Relaxed structures: CaZn2Sb2

In CaZn2Sb2, every Zn atom was replaced by Be, Cd or Sn. Each began in the structure of CaZn2Sb2, and the atoms and the lattice relaxed within its symmetry.

CaCd2Sb2 (P-3m1), held on the lattice of CaZn2Sb2, relaxed in PBEsol (VASP):
{"group": "P-3m1", "cell": {"a": 4.418, "c": 7.341}, "sites": [["Ca", "1a", 0, 0, 0], ["Cd", "2d", "1/3", "2/3", 0.3769], ["Sb", "2d", "1/3", "2/3", 0.7721]]}
